Relaxed structures: SnGeSi4

In SnGeSi4, every Sn atom was replaced by C or Pb. Each began in the structure of SnGeSi4, and the atoms and the lattice relaxed within its symmetry.

CGeSi4 (Imm2), relaxed in PBEsol (VASP):
{"group": "Imm2", "cell": {"a": 3.588, "b": 3.592, "c": 15.506}, "sites": [["C", "2b", 0, 0.5, 0.8341], ["Ge", "2b", 0, 0.5, 0.1759], ["Si", "2a", 0, 0, 0.2716], ["Si", "2a", 0, 0, 0.5813], ["Si", "2a", 0, 0, 0.8972], ["Si", "2b", 0, 0.5, 0.49]]}
